Relaxed structures: ZnSe

A uniaxial stress strained ZnSe along [001]. Positive strain is tensile. The atoms and the rest of the lattice relaxed, so that the only stress is the imposed one.

ZnSe (F-43m), relaxed in WC (Quantum ESPRESSO):
{"group": "F-43m", "cell": {"a": 5.628}, "sites": [["Se", "4d", 0.25, 0.25, 0.75], ["Zn", "4a", 0, 0, 0]]}

ZnSe (F-43m), -2% uniaxial strain along [001], relaxed in PBEsol (VASP):
{"group": "I-4m2", "cell": {"a": 4.017, "c": 5.525}, "sites": [["Se", "2c", 0, 0.5, 0.25], ["Zn", "2a", 0, 0, 0]]}

ZnSe (F-43m), -2% uniaxial strain along [001], relaxed in WC (Quantum ESPRESSO):
{"group": "I-4m2", "cell": {"a": 4.01, "c": 5.516}, "sites": [["Se", "2c", 0, 0.5, 0.25], ["Zn", "2a", 0, 0, 0]]}

ZnSe (F-43m), -2% uniaxial strain along [001], relaxed in rSCAN (GPAW):
{"group": "I-4m2", "cell": {"a": 4.029, "c": 5.542}, "sites": [["Se", "2d", 0, 0.5, 0.75], ["Zn", "2a", 0, 0, 0]]}

ZnSe (F-43m), -2% uniaxial strain along [001], relaxed in PBE (CP2K):
{"group": "I-4m2", "cell": {"a": 4.098, "c": 5.639}, "sites": [["Se", "2c", 0, 0.5, 0.25], ["Zn", "2a", 0, 0, 0]]}

ZnSe (F-43m), -1% uniaxial strain along [001], relaxed in PBEsol (VASP):
{"group": "I-4m2", "cell": {"a": 4.002, "c": 5.582}, "sites": [["Se", "2c", 0, 0.5, 0.25], ["Zn", "2a", 0, 0, 0]]}

ZnSe (F-43m), -1% uniaxial strain along [001], relaxed in WC (Quantum ESPRESSO):
{"group": "I-4m2", "cell": {"a": 3.995, "c": 5.572}, "sites": [["Se", "2c", 0, 0.5, 0.25], ["Zn", "2a", 0, 0, 0]]}

ZnSe (F-43m), -1% uniaxial strain along [001], relaxed in rSCAN (GPAW):
{"group": "I-4m2", "cell": {"a": 4.014, "c": 5.599}, "sites": [["Se", "2c", 0, 0.5, 0.25], ["Zn", "2a", 0, 0, 0]]}

ZnSe (F-43m), -1% uniaxial strain along [001], relaxed in PBE (CP2K):
{"group": "I-4m2", "cell": {"a": 4.083, "c": 5.696}, "sites": [["Se", "2c", 0, 0.5, 0.25], ["Zn", "2a", 0, 0, 0]]}

ZnSe (F-43m), +1% uniaxial strain along [001], relaxed in PBEsol (VASP):
{"group": "I-4m2", "cell": {"a": 3.972, "c": 5.694}, "sites": [["Se", "2c", 0, 0.5, 0.25], ["Zn", "2a", 0, 0, 0]]}

ZnSe (F-43m), +1% uniaxial strain along [001], relaxed in WC (Quantum ESPRESSO):
{"group": "I-4m2", "cell": {"a": 3.964, "c": 5.685}, "sites": [["Se", "2c", 0, 0.5, 0.25], ["Zn", "2a", 0, 0, 0]]}

ZnSe (F-43m), +1% uniaxial strain along [001], relaxed in rSCAN (GPAW):
{"group": "I-4m2", "cell": {"a": 3.984, "c": 5.712}, "sites": [["Se", "2c", 0, 0.5, 0.25], ["Zn", "2a", 0, 0, 0]]}

ZnSe (F-43m), +1% uniaxial strain along [001], relaxed in PBE (CP2K):
{"group": "I-4m2", "cell": {"a": 4.053, "c": 5.811}, "sites": [["Se", "2c", 0, 0.5, 0.25], ["Zn", "2a", 0, 0, 0]]}

ZnSe (F-43m), +2% uniaxial strain along [001], relaxed in PBEsol (VASP):
{"group": "I-4m2", "cell": {"a": 3.958, "c": 5.751}, "sites": [["Se", "2c", 0, 0.5, 0.25], ["Zn", "2a", 0, 0, 0]]}

ZnSe (F-43m), +2% uniaxial strain along [001], relaxed in WC (Quantum ESPRESSO):
{"group": "I-4m2", "cell": {"a": 3.949, "c": 5.741}, "sites": [["Se", "2c", 0, 0.5, 0.25], ["Zn", "2a", 0, 0, 0]]}

ZnSe (F-43m), +2% uniaxial strain along [001], relaxed in rSCAN (GPAW):
{"group": "I-4m2", "cell": {"a": 3.97, "c": 5.769}, "sites": [["Se", "2c", 0, 0.5, 0.25], ["Zn", "2a", 0, 0, 0]]}

ZnSe (F-43m), +2% uniaxial strain along [001], relaxed in PBE (CP2K):
{"group": "I-4m2", "cell": {"a": 4.039, "c": 5.869}, "sites": [["Se", "2c", 0, 0.5, 0.25], ["Zn", "2a", 0, 0, 0]]}

ZnSe (F-43m), +2% uniaxial strain along [001], other dimensions held, relaxed in PBEsol (VASP):
{"group": "I-4m2", "cell": {"a": 3.987, "c": 5.751}, "sites": [["Se", "2c", 0, 0.5, 0.25], ["Zn", "2a", 0, 0, 0]]}

ZnSe (F-43m), +2% uniaxial strain along [001], other dimensions held, relaxed in WC (Quantum ESPRESSO):
{"group": "I-4m2", "cell": {"a": 3.98, "c": 5.741}, "sites": [["Se", "2c", 0, 0.5, 0.25], ["Zn", "2a", 0, 0, 0]]}

ZnSe (F-43m), +2% uniaxial strain along [001], other dimensions held, relaxed in rSCAN (GPAW):
{"group": "I-4m2", "cell": {"a": 3.999, "c": 5.769}, "sites": [["Se", "2c", 0, 0.5, 0.25], ["Zn", "2a", 0, 0, 0]]}

ZnSe (F-43m), +2% uniaxial strain along [001], other dimensions held, relaxed in PBE (CP2K):
{"group": "I-4m2", "cell": {"a": 4.068, "c": 5.869}, "sites": [["Se", "2c", 0, 0.5, 0.25], ["Zn", "2a", 0, 0, 0]]}
